Relaxed structures: LaRhGe3

In LaRhGe3, every Ge atom was replaced by Si or Ga. Each began in the structure of LaRhGe3, and the atoms and the lattice relaxed within its symmetry.

LaRhGa3 (I4mm), relaxed in PBE (GPAW):
{"group": "I4mm", "cell": {"a": 4.373, "c": 10.624}, "sites": [["Ga", "2a", 0, 0, 0.0022], ["Ga", "4b", 0, 0.5, 0.1571], ["La", "2a", 0, 0, 0.4102], ["Rh", "2a", 0, 0, 0.7716]]}

LaRhSi3 (I4mm), held on the lattice of LaRhGe3, relaxed in PBE (GPAW):
{"group": "I4mm", "cell": {"a": 4.462, "c": 10.165}, "sites": [["La", "2a", 0, 0, 0.4212], ["Rh", "2a", 0, 0, 0.7596], ["Si", "2a", 0, 0, 0.0032], ["Si", "4b", 0, 0.5, 0.1571]]}

LaRhSi3 (I4mm), held on the lattice of LaRhGe3, relaxed in r2SCAN (our DFT code):
{"group": "I4mm", "cell": {"a": 4.438, "c": 10.078}, "sites": [["La", "2a", 0, 0, 0.4207], ["Rh", "2a", 0, 0, 0.7593], ["Si", "2a", 0, 0, 0.0028], ["Si", "4b", 0, 0.5, 0.1577]]}
